Relaxed structures: UO2

One point defect at a time was put into UO2: U vacancy; U interstitial; Cu interstitial. The perfect cell has 24 atoms. In each cell the atoms and the lattice relaxed.

UO2 (Fm-3m), spin-polarized, relaxed in PBEsol (VASP):
{"group": "Fm-3m", "cell": {"a": 5.351}, "sites": [["O", "8c", 0.25, 0.25, 0.25], ["U", "4a", 0, 0, 0]]}

UO2 (Fm-3m), spin-polarized, relaxed in r2SCAN (VASP):
{"group": "Fm-3m", "cell": {"a": 5.402}, "sites": [["O", "8c", 0.25, 0.25, 0.25], ["U", "4a", 0, 0, 0]]}

A neutral U vacancy in UO2 (Fm-3m), 24-atom cell, spin-polarized, relaxed in PBEsol (VASP):
{"group": "Fm-3m", "cell": {"a": 10.636}, "sites": [["O", "32f", 0.1212, 0.1212, 0.3788], ["O", "32f", 0.1376, 0.1376, 0.1376], ["U", "4b", 0, 0, 0.5], ["U", "24d", 0, 0.25, 0.25]]}

A neutral U vacancy in UO2 (Fm-3m), 24-atom cell, spin-polarized, relaxed in r2SCAN (VASP):
{"group": "Fm-3m", "cell": {"a": 10.788}, "sites": [["O", "32f", 0.1183, 0.1183, 0.3817], ["O", "32f", 0.1405, 0.1405, 0.1405], ["U", "4b", 0, 0, 0.5], ["U", "24d", 0, 0.25, 0.25]]}

A neutral Cu interstitial in UO2 (Fm-3m), 24-atom cell, spin-polarized, relaxed in PBEsol (VASP):
{"group": "Fm-3m", "cell": {"a": 10.789}, "sites": [["Cu", "4b", 0, 0, 0.5], ["O", "32f", 0.1234, 0.1234, 0.1234], ["O", "32f", 0.1298, 0.1298, 0.3702], ["U", "8c", 0.25, 0.25, 0.25], ["U", "24e", 0, 0, 0.2469]]}

A neutral Cu interstitial in UO2 (Fm-3m), 24-atom cell, spin-polarized, relaxed in r2SCAN (VASP):
{"group": "Fm-3m", "cell": {"a": 10.888}, "sites": [["Cu", "4b", 0, 0, 0.5], ["O", "32f", 0.1232, 0.1232, 0.1232], ["O", "32f", 0.13, 0.13, 0.37], ["U", "8c", 0.25, 0.25, 0.25], ["U", "24e", 0, 0, 0.2466]]}
